Computed properties of MgCo2 (Fd-3m)

MgCo2 was derived from MgNi2 (Fd-3m) by replacing Ni by Co.

r2SCAN: meta-GGA DFT (VASP), gave the structure
PBEsol: plane-wave DFT (Quantum ESPRESSO), relaxed for itself
LDA+SOC: plane-wave DFT (VASP), at the r2SCAN geometry

Computing times, on virtual CPUs of a shared Intel Xeon server
Method | k-points | One run
r2SCAN (VASP) | 10×10×10 | not given
PBEsol (Quantum ESPRESSO) | 10×10×10 | 2 min on 6 CPUs
LDA+SOC (VASP) | 10×10×10 | not given
LAK (VASP) | 10×10×10 | not given
SCAN+rVV10 (VASP) | 10×10×10 | not given
PBEsol+DMFT (w2dynamics) | 16×16×16 | not given
One run is the wall time to compute the 6-atom cell from scratch, at fixed geometry with those k-points, plus any analysis of its bands, orbitals and charges, which differs between methods. DMFT's k-points and times are for primitive cells, which can have fewer atoms, and one run covers its bands and all the iterations of its loop.

r2SCAN tends to overstate a metal's moments. Bulk MgCo2 was computed with parallel spins. At its relaxed geometry under PBEsol, one antiparallel start ends about 120 meV per magnetic atom higher, and no other order was tried.

Method | Formation energy (eV/atom) | Spin moment per atom (μB) | Volume per atom (Å³) | Bulk modulus (GPa)
r2SCAN | −0.006 | 1.06 | 13.21 | 128
PBEsol | 0.035 | 0.95 | 12.80 | 138
LDA+SOC | n/a | 0.79 | n/a | n/a

It has no band gap in r2SCAN, and the states at the Fermi level are mainly Co d. The force field EAM disagrees on the volume per atom, giving 14.63 Å³. The hybrid HSE06 in the program VASP has no result, as it failed a test of convergence. Dynamical mean-field theory (PBEsol+DMFT in w2dynamics; U = 7.3 eV and J = 0.88 eV on Co d) describes the paramagnet at 600 K. Such results depend on U and J. The paramagnet is a Fermi liquid. It has a mass enhancement of 2.3 and no large unscreened d moment.

A sample of this composition has been made, with a cell that fits P63/mmc (Wan et al., 2017).

At 0 K, the machine-learned potential MACE-MPA-0 finds no imaginary vibration in a supercell of 48 atoms.

The crystal is cubic (Fd-3m). Its primitive cell in JSON:
{"lattice_angstrom": [[0.0, 3.4093, 3.4093], [3.4093, 0.0, 3.4093], [3.4093, 3.4093, 0.0]], "species": ["Mg", "Mg", "Co", "Co", "Co", "Co"], "fractional": [[0.75, 0.75, 0.75], [0.5, 0.5, 0.5], [0.125, 0.125, 0.125], [0.625, 0.125, 0.125], [0.125, 0.125, 0.625], [0.125, 0.625, 0.125]]}